Relaxed structures: Na3YCl6

Films of Na3YCl6 with (11-20) faces were cut to different thicknesses. Each has the bulk's composition, and bare surfaces. The in-plane lattice was held at the bulk's, and all atoms relaxed.

Na3YCl6 (R-3), relaxed in PBEsol (Quantum ESPRESSO):
{"group": "R-3", "cell": {"a": 7.033, "c": 18.496}, "sites": [["Cl", "18f", 0.023, 0.3067, 0.0862], ["Na", "3b", 0, 0, 0.5], ["Na", "6c", 0, 0, 0.1991], ["Y", "3a", 0, 0, 0]]}

The (11-20) surface of Na3YCl6 (R-3), 3.5 Å film, relaxed in PBEsol (Quantum ESPRESSO):
10
Lattice="10.1963 0.0007 0 -0.4941 7.3658 0 0 0 15.8795" pbc="T T F"
Cl 4.756 3.15 5.409
Na 5.736 0.856 6.279
Cl 5.876 6.058 7.574
Cl 7.387 2.7 7.841
Na -0.247 3.683 7.94
Y 4.851 3.683 7.94
Cl 2.315 4.666 8.039
Cl 3.826 1.309 8.305
Na 3.967 6.51 9.6
Cl 4.947 4.217 10.47

The (11-20) surface of Na3YCl6 (R-3), 7.0 Å film, relaxed in PBEsol (Quantum ESPRESSO):
20
Lattice="10.1963 0.0007 0 -0.4941 7.3658 0 0 0 19.3959" pbc="T T F"
Cl 7.113 2.779 6.63
Cl 3.931 1.171 6.791
Cl 9.687 6.248 6.993
Na 8.007 0.29 7.228
Y 4.962 3.119 8.02
Na 1.851 6.726 7.993
Na 8.669 4.319 8.377
Cl 5.975 5.552 8.404
Cl 2.659 4.118 8.617
Cl 9.35 1.757 9.293
Cl 5.697 1.927 10.103
Cl 1.698 6.931 10.779
Cl 8.578 5.498 10.992
Na 5.884 6.731 11.019
Y 10.086 0.565 11.375
Na 2.506 4.323 11.403
Na 7.04 3.394 12.168
Cl 4.866 4.802 12.403
Cl 0.92 2.512 12.605
Cl 7.934 0.905 12.766

The (11-20) surface of Na3YCl6 (R-3), 10.5 Å film, relaxed in PBEsol (Quantum ESPRESSO):
30
Lattice="10.1963 0.0007 0 -0.4941 7.3658 0 0 0 22.9122" pbc="T T F"
Cl 3.813 1.466 6.608
Cl -0.346 6.159 6.782
Cl 7.182 2.715 7.028
Na 7.569 7.345 7.405
Na 2.094 6.65 7.715
Na 9.674 3.787 7.889
Cl 5.26 5.804 7.921
Y 4.859 3.255 8.029
Cl 2.37 3.951 8.678
Cl 9.314 1.414 9.456
Cl 5.504 2.42 10.346
Cl 9.165 5.057 10.341
Cl 1.964 7.204 10.481
Na 1.717 4.445 11.312
Y 0 0 11.456
Na 5.098 0 11.456
Na 7.985 2.921 11.6
Cl 7.739 0.163 12.431
Cl 0.537 2.31 12.571
Cl 4.198 4.946 12.566
Cl 0.389 5.953 13.456
Cl 7.332 3.416 14.235
Y 4.844 4.112 14.883
Cl 4.442 1.563 14.991
Na 0.028 3.579 15.023
Na 7.608 0.717 15.197
Na 2.133 0.021 15.507
Cl 2.52 4.651 15.884
Cl 10.048 1.207 16.131
Cl 5.889 5.901 16.304

The (11-20) surface of Na3YCl6 (R-3), 14.1 Å film, relaxed in PBEsol (Quantum ESPRESSO):
40
Lattice="10.1963 0.0007 0 -0.4941 7.3658 0 0 0 26.4286" pbc="T T F"
Cl 3.912 1.518 6.821
Cl 9.715 6.307 6.77
Cl 7.182 2.921 7.141
Na 8.015 0.161 7.595
Na 1.851 6.913 7.828
Na 9.666 3.957 7.936
Y 4.875 3.409 8.2
Cl 2.369 4.166 8.625
Cl 5.429 5.94 8.565
Cl 9.489 1.531 9.503
Cl 5.469 2.452 10.442
Cl 9.247 5.151 10.421
Cl 1.979 7.266 10.564
Na 4.7 7.161 11.241
Na 1.675 4.427 11.352
Na 7.996 2.952 11.514
Y 0.067 0.101 11.573
Cl 7.752 0.158 12.333
Cl 0.417 2.409 12.729
Cl 3.952 4.974 12.804
Cl 0.405 6.075 13.625
Cl 4.434 1.274 13.699
Cl 7.296 3.525 14.095
Na 7.051 0.731 14.914
Y 4.785 3.583 14.856
Na 2.682 6.622 15.077
Na 9.853 3.889 15.187
Cl 2.378 3.783 15.865
Cl 9.579 1.232 15.987
Cl 5.306 5.899 16.007
Cl 5.558 2.153 16.926
Cl 1.988 6.883 17.803
Cl 9.125 5.11 17.864
Y 10.172 0.275 18.229
Na 4.888 7.093 18.492
Na 2.506 4.136 18.6
Na 7.033 3.523 18.834
Cl 7.865 0.763 19.287
Cl 0.939 2.165 19.608
Cl 4.839 4.743 19.659
